Ge2H6Cl5SeTa (Cmc21)

Ge2H6Cl5SeTa was derived from C2H6Cl5SeTa (Cmc21) by replacing C by Ge.

We optimised the atoms and lattice with plane-wave HSE06+D3 in VASP, keeping the symmetry. We then ran r2SCAN+D3(BJ)+SOC (our DFT code) on the result. For comparison we relaxed it with r2SCAN+D3(BJ) (our DFT code).

Computing times, on virtual CPUs of a shared AMD EPYC server
Method | k-points | One run
HSE06+D3 (VASP) | 2×2×2 | not given
r2SCAN+D3(BJ) (our DFT code) | 3×3×2 | 62 s on 2 CPUs
r2SCAN+D3(BJ)+SOC (our DFT code) | 3×3×2 | 55 s on 6 CPUs
TASK (GPAW) | 3×3×2 | not given
PBEsol0+SOC (our DFT code) | 2×2×1 | 96 s on 6 CPUs
One run is the wall time to compute the 30-atom cell from scratch, at fixed geometry with those k-points, plus any analysis of its bands, orbitals and charges, which differs between methods. Semilocal runs correct the energies, forces and stresses of HSE06+D3 (VASP) for a coarse k-mesh, and a single run's time leaves them out.

HSE06+D3 (VASP): In tests on layered crystals, this functional mostly had a layer's own lattice within 1%, but put the layers 2 to 3% too far apart. The HSE06+D3 k-mesh is coarse, which can put its gap about 0.05 eV off.

{"space_group": "Cmc21 (No. 36)", "abc_angstrom": [8.536, 13.335, 11.36], "angles": [90, 90, 90], "sites": [["H", "8b", 0.172, 0.3666, 0.0915], ["H", "8b", 0.1442, 0.0692, 0.4329], ["H", "8b", 0.3215, 0.0516, 0.0412], ["Ge", "8b", 0.2973, 0.055, 0.4979], ["Cl", "4a", 0, 0.0516, 0.7378], ["Cl", "8b", 0.2298, 0.265, 0.3067], ["Cl", "4a", 0, 0.1792, 0.9988], ["Cl", "4a", 0, 0.7253, 0.1064], ["Se", "4a", 0, 0.5772, 0.3535], ["Ta", "4a", 0, 0.2162, 0.7992]]}

At 0 K, rVV10 in our DFT code finds a vibration that is very soft or unstable.

Band gap (eV): HSE06+D3 gives 3.56, r2SCAN+D3(BJ) gives 2.77, r2SCAN+D3(BJ)+SOC gives 2.74
Formation energy (eV/atom): r2SCAN+D3(BJ) gives −0.652
Volume per atom (Å³): HSE06+D3 gives 21.55, r2SCAN+D3(BJ) gives 20.01
Harmonic-mean hole mass (m_e): r2SCAN+D3(BJ) gives 5.36

In HSE06+D3 the gap is direct; the valence edge is mainly Se p and Cl p; the conduction edge is mainly Ta d.